Computed properties of NbCr2MnO8 (Cm)

NbCr2MnO8 was built from V3MnO8 (Cm) by replacing V by Cr, then replacing 33.3% of the Cr by Ti in an ordered pattern, then replacing Ti by Nb.

We optimised the atoms and lattice with plane-wave r2SCAN, keeping the symmetry. For comparison we relaxed it with PBEsol and the machine-learned potential SevenNet-l3i5.

Computing times, on virtual CPUs of a shared AMD EPYC server
Method | k-points | One run
r2SCAN | 10×10×6 | 2.5 min on 4 CPUs
PBEsol | 10×10×6 | 3.8 min on 2 CPUs
HSE03 | 5×5×3 | 77 s on 4 CPUs
HSE06 | 10×10×6 | 2.8 min on 16 CPUs
SevenNet-l3i5 | n/a | under 1 s on 1 CPU
PBEsol+DMFT (w2dynamics) | 10×6×10 | not given
One run is the wall time to compute the 12-atom cell from scratch, at fixed geometry with those k-points, plus any analysis of its bands, orbitals and charges, which differs between methods. DMFT's k-points and times are for primitive cells, which can have fewer atoms, and one run covers its bands and all the iterations of its loop.

r2SCAN often misses the gap of magnetic compounds like this one. The formation energy's elemental references include antiferromagnetic fcc Mn. The density of states is a broadened average over interpolated bands, and can be 20% or more from the value at the Fermi level itself. Bulk NbCr2MnO8 was computed with parallel spins. At its relaxed geometry under PBEsol, the lower of two antiparallel starts ends about 60 meV per magnetic atom higher, and no other order was tried.

The crystal is monoclinic (Cm). Its primitive cell in extended XYZ format, in Å:
12
Lattice="6.1018 -1.8963 -0.0228 6.1018 1.8963 -0.0228 -1.8959 0 6.0375" pbc="T T T"
O 0.31 0 1.744
O 0.047 0 5.659
O 2.008 0 4.102
O 3.538 0 1.887
O 3.952 0 5.776
O 5.81 0 3.568
O 10.351 0 0.01
O 10.284 0 3.966
Nb 0.234 0 3.581
Cr 3.842 0 0.161
Cr 3.856 0 3.648
Mn -1.814 0 6.001

Formation energy (eV/atom): r2SCAN gives −2.317, PBEsol gives −2.068
Spin moment per atom (μB): r2SCAN gives 0.67, PBEsol gives 0.67
Volume per atom (Å³): r2SCAN gives 11.63, PBEsol gives 11.53, SevenNet-l3i5 gives 12.48
Density of states within 0.4 eV of E_F (states/eV per atom): r2SCAN gives 0.17, PBEsol gives 0.29

It has no band gap in r2SCAN, and the states at the Fermi level are mainly Cr d and O p. Dynamical mean-field theory (PBEsol+DMFT in w2dynamics; U = 5.7 eV and J = 0.7 eV on Cr d; U = 6.8 eV and J = 0.76 eV on Mn d; a static U of 8 eV on O p) describes the paramagnet at 600 K. Such results depend on U and J, and some true Mott insulators stay metals. The paramagnet is a metal whose carriers scatter off the localised d electrons of Cr, so no mass enhancement is given. It has unscreened d moments of up to 2.9 μB.